Relaxed structures: Ti6Ga2As

The amount of Li in Ti6Ga2As was varied, by putting it in place of one Ga atom in cells of 27 and 18 atoms. In each cell the atoms and the lattice relaxed.

Ti6Ga2As (P-62m), relaxed in PBEsol (VASP):
{"group": "P-62m", "cell": {"a": 6.968, "c": 3.415}, "sites": [["As", "1b", 0, 0, 0.5], ["Ga", "2c", "1/3", "2/3", 0], ["Ti", "3f", 0, 0.265, 0], ["Ti", "3g", 0, 0.6055, 0.5]]}

Ti6Ga2As (P-62m), relaxed in optPBE-vdW (VASP):
{"group": "P-62m", "cell": {"a": 7.059, "c": 3.47}, "sites": [["As", "1b", 0, 0, 0.5], ["Ga", "2c", "1/3", "2/3", 0], ["Ti", "3f", 0, 0.2657, 0], ["Ti", "3g", 0, 0.6045, 0.5]]}

Li substituting for Ga in Ti6Ga2As (P-62m), 16.7% Li, relaxed in r2SCAN (VASP):
{"group": "R3", "cell": {"a": 12.224, "c": 10.253}, "sites": [["As", "9b", 0.0001, 0.6659, 0.1672], ["Ga", "3a", 0, 0, 0.0088], ["Ga", "3a", 0, 0, 0.6639], ["Ga", "9b", 0.0011, 0.3344, 0.3333], ["Li", "3a", 0, 0, 0.3201], ["Ti", "9b", 0.0692, 0.2009, 0.8351], ["Ti", "9b", 0.0695, 0.2035, 0.5033], ["Ti", "9b", 0.0723, 0.209, 0.1618], ["Ti", "9b", 0.177, 0.7546, 0.6687], ["Ti", "9b", 0.1776, 0.7545, 0.3333], ["Ti", "9b", 0.1797, 0.7545, 0.9997]]}

Li substituting for Ga in Ti6Ga2As (P-62m), 16.7% Li, relaxed in PBEsol (VASP):
{"group": "R3", "cell": {"a": 12.115, "c": 10.17}, "sites": [["As", "9b", 0, 0.6661, 0.167], ["Ga", "3a", 0, 0, 0.0068], ["Ga", "3a", 0, 0, 0.6644], ["Ga", "9b", 0.0007, 0.3338, 0.3333], ["Li", "3a", 0, 0, 0.3241], ["Ti", "9b", 0.0705, 0.2018, 0.8346], ["Ti", "9b", 0.0708, 0.2042, 0.5035], ["Ti", "9b", 0.0731, 0.2086, 0.1619], ["Ti", "9b", 0.1774, 0.7549, 0.6682], ["Ti", "9b", 0.1777, 0.7547, 0.3332], ["Ti", "9b", 0.1801, 0.7541, 0.9998]]}

Li substituting for Ga in Ti6Ga2As (P-62m), 16.7% Li, relaxed in optPBE-vdW (VASP):
{"group": "R3", "cell": {"a": 12.276, "c": 10.324}, "sites": [["As", "9b", 0.0007, 0.6672, 0.5003], ["Ga", "3a", 0, 0, 0.0075], ["Ga", "3a", 0, 0, 0.6636], ["Ga", "9b", 0.0001, 0.3327, 0.6666], ["Li", "3a", 0, 0, 0.3252], ["Ti", "9b", 0.0697, 0.2012, 0.8346], ["Ti", "9b", 0.0702, 0.2039, 0.5028], ["Ti", "9b", 0.0724, 0.208, 0.1627], ["Ti", "9b", 0.1779, 0.7551, 0.6682], ["Ti", "9b", 0.1783, 0.7549, 0.3329], ["Ti", "9b", 0.1806, 0.7544, 0.9998]]}

Li substituting for Ga in Ti6Ga2As (P-62m), 25% Li, relaxed in r2SCAN (VASP):
{"group": "P-6", "cell": {"a": 7.101, "c": 6.747}, "sites": [["As", "2i", "2/3", "1/3", 0.248], ["Ga", "1b", 0, 0, 0.5], ["Ga", "1c", "1/3", "2/3", 0], ["Ga", "1d", "1/3", "2/3", 0.5], ["Li", "1a", 0, 0, 0], ["Ti", "3j", 0.3923, 0.3282, 0], ["Ti", "3k", 0.3979, 0.3305, 0.5], ["Ti", "6l", 0.0627, 0.3395, 0.2541]]}

Li substituting for Ga in Ti6Ga2As (P-62m), 25% Li, relaxed in PBEsol (VASP):
{"group": "P-6", "cell": {"a": 7.03, "c": 6.702}, "sites": [["As", "2i", "2/3", "1/3", 0.2473], ["Ga", "1b", 0, 0, 0.5], ["Ga", "1c", "1/3", "2/3", 0], ["Ga", "1d", "1/3", "2/3", 0.5], ["Li", "1a", 0, 0, 0], ["Ti", "3j", 0.3904, 0.0634, 0], ["Ti", "3k", 0.3979, 0.0676, 0.5], ["Ti", "6l", 0.0611, 0.7217, 0.2541]]}

Li substituting for Ga in Ti6Ga2As (P-62m), 25% Li, relaxed in optPBE-vdW (VASP):
{"group": "P-6", "cell": {"a": 7.123, "c": 6.804}, "sites": [["As", "2i", "2/3", "1/3", 0.2473], ["Ga", "1b", 0, 0, 0.5], ["Ga", "1c", "1/3", "2/3", 0], ["Ga", "1d", "1/3", "2/3", 0.5], ["Li", "1a", 0, 0, 0], ["Ti", "3j", 0.3894, 0.0627, 0], ["Ti", "3k", 0.3973, 0.067, 0.5], ["Ti", "6l", 0.0618, 0.7231, 0.2536]]}
